Computed properties of W3MoSe2Te6 (Pm)

The starting structure is that of WTe2 (Pmn2_1), with 1/4 of the Te replaced by Se and 1/4 of the W replaced by Mo in one ordered arrangement.

The geometry is from PBE+D3(BJ) (GPAW, 500 eV cutoff) under symmetry constraints. Single-point runs followed with r2SCAN (GPAW).

Computing times, on virtual CPUs of a shared server
Method | k-points | One run
PBE+D3(BJ) (GPAW) | 5×9×2 | 1.9 min on 8 CPUs
r2SCAN (GPAW) | 5×9×2 | 4.7 min on 8 CPUs
One run is the wall time to compute the 12-atom cell from scratch, at fixed geometry with those k-points, plus any analysis of its bands, orbitals and charges, which differs between methods.

The density of states is a broadened average over interpolated bands, and can be 20% or more from the value at the Fermi level itself.

data_W3MoSe2Te6
_symmetry_space_group_name_H-M 'Pm'
_symmetry_Int_Tables_number 6
_cell_length_a 6.244
_cell_length_b 3.407
_cell_length_c 13.291
_cell_angle_alpha 90
_cell_angle_beta 90.07
_cell_angle_gamma 90
loop_
_atom_site_label
_atom_site_fract_x
_atom_site_fract_y
_atom_site_fract_z
Se1 0.8918 0 0.6502
Se2 0.107 0.5 0.151
Mo1 0.9971 0.5 0.5189
Te1 0.7528 0.5 0.8981
Te2 0.2473 0 0.3985
Te3 0.7395 0.5 0.3541
Te4 0.2603 0 0.8528
Te5 0.6101 0 0.1217
Te6 0.3904 0.5 0.6216
W1 0.0043 0 0.0186
W2 0.3616 0.5 0.0021
W3 0.6378 0 0.5028

Property | PBE+D3(BJ) | r2SCAN
Formation energy (eV/atom) | −0.231 | n/a
Volume per atom (Å³) | 23.56 | n/a
Density of states within 0.4 eV of E_F (states/eV per atom) | 0.29 | 0.24

It has no band gap in PBE+D3(BJ), and the states at the Fermi level are mainly W d and Te p.